Relaxed structures: HfCo2

One point defect at a time was put into HfCo2: Co vacancy; Hf vacancy; Co-on-Hf antisite. The perfect cell has 24 atoms. Its lattice was held, and the atoms relaxed.

A neutral Co vacancy in HfCo2 (Fd-3m), 24-atom cell, spin-polarized, relaxed in r2SCAN (VASP):
{"group": "R-3m", "cell": {"a": 9.601, "c": 11.758}, "sites": [["Co", "9e", 0, 0.5, 0], ["Co", "18g", 0, 0.2506, 0.5], ["Co", "18h", 0.082, 0.164, 0.1629], ["Hf", "6c", 0, 0, 0.3751], ["Hf", "18h", 0.0001, 0.5, 0.6241]]}

A neutral Co-on-Hf antisite in HfCo2 (Fd-3m), 24-atom cell, spin-polarized, relaxed in r2SCAN (VASP):
{"group": "P-43m", "cell": {"a": 6.789}, "sites": [["Co", "1a", 0, 0, 0], ["Co", "4e", 0.3757, 0.3757, 0.3757], ["Co", "12i", 0.1249, 0.1249, 0.3749], ["Hf", "3c", 0, 0.5, 0.5], ["Hf", "4e", 0.2318, 0.2318, 0.7682]]}
